Relaxed structures: SnGe11

One point defect at a time was put into SnGe11: Ge vacancy (site 2 of 7); Ge vacancy (site 3 of 7); Li interstitial. The perfect cell has 24 atoms. Its lattice was held, and the atoms relaxed.

A neutral Ge vacancy (site 2 of 7) in SnGe11 (Pmm2), 24-atom cell, relaxed in r2SCAN (VASP):
23
Lattice="-4.0645 0 -5.7506 4.0645 0 -5.7506 0 -12.2144 0" pbc="T T T"
Ge -0.037 -10.07 -10.191
Ge 0.285 -6.137 -10.06
Ge 0.009 -1.966 -10.067
Ge 2.032 -2.065 -8.59
Sn 2.032 -7.202 -7.752
Ge -2.032 -12.14 -7.251
Ge 2.032 -12.091 -7.268
Ge -2.032 -8.195 -7.213
Ge -2.032 -3.924 -7.172
Ge 2.032 -4.233 -7.096
Ge 0.025 -8.014 -5.888
Ge -0.004 -12.153 -5.81
Ge -4.005 -4.045 -5.692
Ge -0.059 -4.045 -5.692
Ge 0.037 -10.07 -4.441
Ge -0.285 -6.137 -4.309
Ge -0.009 -1.966 -4.317
Ge 2.032 -10.142 -2.963
Ge -2.032 -9.957 -3.016
Sn 2.032 -6.06 -2.979
Ge 2.032 -1.95 -2.899
Ge 0.004 -12.153 -0.059
Ge -0.025 -8.014 -0.137

A neutral Ge vacancy (site 2 of 7) in SnGe11 (Pmm2), 24-atom cell, relaxed in PBEsol (GPAW):
23
Lattice="-4.0678 0 -5.7562 4.0678 0 -5.7562 0 -12.2308 0" pbc="T T T"
Ge -0.029 -10.076 -10.2
Ge 0.01 -1.973 -10.092
Ge 0.363 -6.123 -10.033
Ge 2.034 -2.082 -8.603
Sn 2.034 -7.251 -7.693
Ge -2.034 -12.155 -7.267
Ge 2.034 -12.112 -7.286
Ge -2.034 -8.19 -7.226
Ge -2.034 -3.944 -7.195
Ge 2.034 -4.275 -7.14
Ge 0.015 -8.002 -5.871
Ge -0.004 -12.166 -5.818
Ge -4.015 -4.062 -5.713
Ge -0.053 -4.062 -5.713
Ge 0.029 -10.076 -4.444
Ge -0.363 -6.123 -4.277
Ge -0.01 -1.973 -4.336
Ge 2.034 -10.148 -2.968
Ge -2.034 -9.962 -3
Sn 2.034 -6.068 -3.025
Ge 2.034 -1.956 -2.911
Ge 0.004 -12.166 -0.062
Ge -0.015 -8.002 -0.115

A neutral Ge vacancy (site 3 of 7) in SnGe11 (Pmm2), 24-atom cell, relaxed in r2SCAN (VASP):
23
Lattice="-4.0645 0 -5.7506 4.0645 0 -5.7506 0 -12.2144 0" pbc="T T T"
Ge 0.057 -3.96 -11.38
Ge -0.038 -9.987 -10.127
Ge 0.285 -6.05 -9.995
Ge 0.007 -1.882 -10.005
Ge -2.032 -1.862 -8.585
Ge 2.032 -1.98 -8.53
Sn 2.032 -7.121 -7.685
Ge -2.032 -12.053 -7.186
Ge 2.032 -12.008 -7.208
Ge -2.032 -8.108 -7.147
Ge -2.032 -3.837 -7.107
Ge 2.032 -4.147 -7.038
Ge 0.025 -7.928 -5.821
Ge -4.062 -12.068 -5.747
Ge -0.002 -12.068 -5.747
Ge -0.057 -3.96 -5.63
Ge 0.038 -9.987 -4.377
Ge -0.007 -1.882 -4.254
Ge -0.285 -6.05 -4.244
Ge -2.032 -9.873 -2.954
Ge 2.032 -10.055 -2.898
Sn 2.032 -5.973 -2.913
Ge -0.025 -7.928 -0.071

A neutral Ge vacancy (site 3 of 7) in SnGe11 (Pmm2), 24-atom cell, relaxed in PBEsol (GPAW):
23
Lattice="-4.0678 0 -5.7562 4.0678 0 -5.7562 0 -12.2308 0" pbc="T T T"
Ge 0.053 -3.976 -11.405
Ge -0.029 -9.991 -10.136
Ge 0.363 -6.038 -9.969
Ge 0.01 -1.888 -10.029
Ge -2.034 -1.871 -8.604
Ge 2.034 -1.997 -8.539
Sn 2.034 -7.166 -7.629
Ge -2.034 -12.07 -7.203
Ge 2.034 -12.027 -7.223
Ge -2.034 -8.104 -7.162
Ge 2.034 -4.189 -7.076
Ge -2.034 -3.859 -7.131
Ge -4.063 -12.081 -5.755
Ge -0.004 -12.081 -5.755
Ge 0.015 -7.916 -5.807
Ge -0.053 -3.976 -5.649
Ge 0.029 -9.991 -4.38
Ge -0.01 -1.888 -4.272
Ge -0.363 -6.038 -4.213
Sn 2.034 -5.982 -2.961
Ge 2.034 -10.062 -2.904
Ge -2.034 -9.877 -2.936
Ge -0.015 -7.916 -0.051

A neutral Li interstitial in SnGe11 (Pmm2), 24-atom cell, relaxed in r2SCAN (VASP):
25
Lattice="-4.0645 0 -5.7506 4.0645 0 -5.7506 0 -12.2144 0" pbc="T T T"
Ge 0 -3.985 -11.46
Ge 0 -6.16 -10.242
Ge 0 -1.902 -10.064
Ge 0 -10.203 -10.015
Li 0 -4.051 -8.658
Ge -2.018 -12.21 -7.164
Ge 2.018 -12.21 -7.164
Ge -2.025 -8.304 -7.144
Ge 2.025 -8.304 -7.144
Ge -2.075 -3.945 -7.124
Ge 2.075 -3.945 -7.124
Ge 0 -8.244 -5.754
Ge 0 -12.209 -5.736
Ge 0 -3.992 -5.746
Ge 0 -6.12 -4.521
Ge 0 -10.217 -4.28
Ge 0 -1.999 -4.297
Ge -2.028 -10.245 -2.876
Ge 2.028 -10.245 -2.876
Sn -1.993 -6.148 -2.874
Sn 1.993 -6.148 -2.874
Ge -2.016 -1.968 -2.869
Ge 2.016 -1.968 -2.869
Ge 0 -12.149 -0.028
Ge 0 -8.261 -0.019

A neutral Li interstitial in SnGe11 (Pmm2), 24-atom cell, relaxed in PBEsol (GPAW):
25
Lattice="-4.0678 0 -5.7562 4.0678 0 -5.7562 0 -12.2308 0" pbc="T T T"
Ge 0 -3.992 -11.455
Ge 0 -6.178 -10.247
Ge 0 -1.895 -10.075
Ge 0 -10.216 -10.025
Li 0 -4.064 -8.661
Ge -2.016 -12.228 -7.173
Ge 2.016 -12.228 -7.173
Ge -2.025 -8.31 -7.155
Ge 2.025 -8.31 -7.155
Ge -2.083 -3.954 -7.128
Ge 2.083 -3.954 -7.128
Ge 0 -8.251 -5.758
Ge 0 -3.998 -5.755
Ge 0 -12.225 -5.741
Ge 0 -6.125 -4.522
Ge 0 -10.229 -4.285
Ge 0 -2.003 -4.303
Ge -2.029 -10.258 -2.88
Ge 2.029 -10.258 -2.88
Sn -1.994 -6.153 -2.875
Sn 1.994 -6.153 -2.875
Ge -2.018 -1.975 -2.873
Ge 2.018 -1.975 -2.873
Ge 0 -12.158 -0.038
Ge 0 -8.276 -0.025
